Relaxed structures: NaO4I

In NaO4I, one Na atom in 4 was replaced by Li, Mg or Ca. All runs used one cell of 24 atoms, in which the atoms and the lattice relaxed.

NaO4I (C2/c), relaxed in PBEsol (VASP):
{"group": "C2/c", "cell": {"a": 7.551, "b": 11.725, "c": 5.34, "beta": 134.99}, "sites": [["I", "4e", 0, 0.375, 0.75], ["Na", "4e", 0, 0.125, 0.25], ["O", "8f", 0.1549, 0.2919, 0.1404], ["O", "8f", 0.2356, 0.4581, 0.8306]]}

Li substituting for Na in NaO4I (C2/c), 1 in 4, relaxed in r2SCAN (VASP):
24
Lattice="-2.6258 -2.6801 5.917 2.6258 2.6801 5.917 -5.1318 5.2382 0" pbc="T T T"
O -1.289 0.782 0.987
O -3.922 4.389 1.01
I -5.162 2.589 2.992
I 0.03 2.65 2.991
Na -2.536 5.269 2.986
O -0.82 1.39 3.918
O -4.339 3.842 3.948
O -1.817 -1.428 5.019
O -3.375 1.367 5.019
O -1.73 3.892 4.985
O -3.342 6.645 4.985
Na -5.164 -0.037 5.909
Na -0.027 -0.024 5.909
I -2.551 2.635 5.941
I 2.611 2.664 5.941
O -1.276 1.837 6.904
O -3.776 3.468 6.927
O -1.376 -0.863 7.916
O -3.816 0.802 7.916
O -1.278 4.441 7.955
O -3.794 6.097 7.955
Li 0.03 2.65 8.275
O -1.746 1.23 9.835
O -3.359 4.016 9.865

Li substituting for Na in NaO4I (C2/c), 1 in 4, relaxed in PBEsol (VASP):
24
Lattice="-2.6436 -2.7079 5.8732 2.6436 2.7079 5.8732 -5.1504 5.2767 0" pbc="T T T"
O -1.3 0.789 0.999
O -3.946 4.413 1.014
Na -2.541 5.311 2.943
I -5.185 2.604 2.971
I 0.034 2.673 2.977
O -0.837 1.408 3.905
O -4.35 3.862 3.938
O -1.717 3.919 4.926
O -3.365 6.704 4.926
O -1.835 -1.449 4.962
O -3.384 1.379 4.962
Na -5.175 -0.042 5.87
Na -0.044 -0.028 5.87
I -2.551 2.656 5.891
I 2.619 2.69 5.891
O -1.276 1.849 6.872
O -3.78 3.502 6.887
O -1.395 -0.883 7.841
O -3.824 0.814 7.841
O -1.276 4.474 7.883
O -3.806 6.149 7.883
Li 0.034 2.673 8.245
O -1.738 1.23 9.779
O -3.376 4.053 9.811

Mg substituting for Na in NaO4I (C2/c), 1 in 4, relaxed in r2SCAN (VASP):
24
Lattice="-2.553 -2.5709 5.9248 2.553 2.5709 5.9248 -5.1512 5.1883 0" pbc="T T T"
I -0.041 0.031 0.073
O -1.416 0.776 0.938
O -4.015 4.254 1.015
I -5.14 2.606 3.02
I -0.011 2.583 3.079
O -1.089 1.136 3.667
O -4.298 3.839 3.974
O -1.682 3.744 4.959
O -3.492 6.609 4.959
O -1.718 -1.316 5.06
O -3.41 1.339 5.06
Na -5.117 0.039 5.922
Na -5.163 5.172 5.922
I -2.535 2.563 5.998
O -1.16 1.818 6.863
O -3.712 3.528 6.939
O -1.455 -0.879 7.886
O -3.674 0.902 7.886
O -1.284 4.312 8.053
O -3.89 6.041 8.053
Mg -0.011 2.583 8.619
Na -5.14 2.606 8.832
O -1.487 1.458 9.592
O -3.428 3.943 9.898

Mg substituting for Na in NaO4I (C2/c), 1 in 4, relaxed in PBEsol (VASP):
24
Lattice="-2.5888 -2.5484 5.7583 2.5888 2.5484 5.7583 -5.2598 5.1789 0" pbc="T T T"
I -0.095 0.094 0.071
O -1.48 0.828 0.966
O -4.209 4.189 0.989
Na -2.65 5.158 2.894
I -0.021 2.569 2.99
O -1.044 1.161 3.682
O -4.405 3.807 3.859
O -1.659 3.656 4.738
O -3.642 6.661 4.738
O -1.796 -1.226 4.863
O -3.423 1.267 4.863
Na -5.231 5.131 5.733
I -2.535 2.495 5.83
O -1.15 1.761 6.724
O -3.681 3.579 6.747
O -1.517 -0.918 7.626
O -3.701 0.958 7.626
O -1.249 4.263 7.802
O -4.052 6.054 7.802
Mg -0.021 2.569 8.528
I -2.65 5.158 8.578
O -1.586 1.429 9.441
O -3.485 3.962 9.617
Na -2.659 2.637 11.491

Ca substituting for Na in NaO4I (C2/c), 1 in 4, relaxed in r2SCAN (VASP):
24
Lattice="-2.6516 -2.6493 5.8607 2.6516 2.6493 5.8607 -5.311 5.3063 0" pbc="T T T"
O -1.301 0.815 0.976
O -4.089 4.467 0.975
I -5.309 2.655 2.949
Na -2.657 5.304 2.935
O -0.848 1.366 3.852
O -4.478 3.903 3.931
O -1.873 -1.353 4.895
O -3.434 1.357 4.895
O -1.779 3.888 4.875
O -3.536 6.721 4.875
Na -5.324 0.039 5.864
I 2.627 2.647 5.858
I -2.631 2.656 5.858
Na -5.294 5.271 5.864
O -1.354 1.838 6.837
O -3.878 3.493 6.836
O -1.401 -0.832 7.798
O -3.906 0.835 7.798
O -1.363 4.457 7.864
O -3.952 6.152 7.864
I -2.654 0.002 8.765
Ca -0.002 2.651 8.787
O -1.808 1.287 9.713
O -3.488 4.056 9.792

Ca substituting for Na in NaO4I (C2/c), 1 in 4, relaxed in PBEsol (VASP):
24
Lattice="-2.659 -2.6523 5.8268 2.659 2.6523 5.8268 -5.3293 5.3158 0" pbc="T T T"
O -1.322 0.833 0.987
O -4.125 4.455 0.984
I -5.326 2.661 2.921
Na -2.667 5.313 2.922
O -0.874 1.364 3.845
O -4.478 3.9 3.921
O -1.766 3.878 4.824
O -3.569 6.748 4.824
O -1.868 -1.342 4.858
O -3.456 1.347 4.858
Na -5.347 0.039 5.829
I -2.629 2.648 5.825
I 2.624 2.662 5.825
Na -5.305 5.283 5.829
O -1.343 1.825 6.814
O -3.869 3.519 6.811
O -1.423 -0.857 7.738
O -3.901 0.862 7.738
O -1.362 4.446 7.807
O -3.973 6.18 7.807
I -2.662 0.003 8.724
Ca -0.003 2.655 8.737
O -1.79 1.294 9.672
O -3.516 4.074 9.748
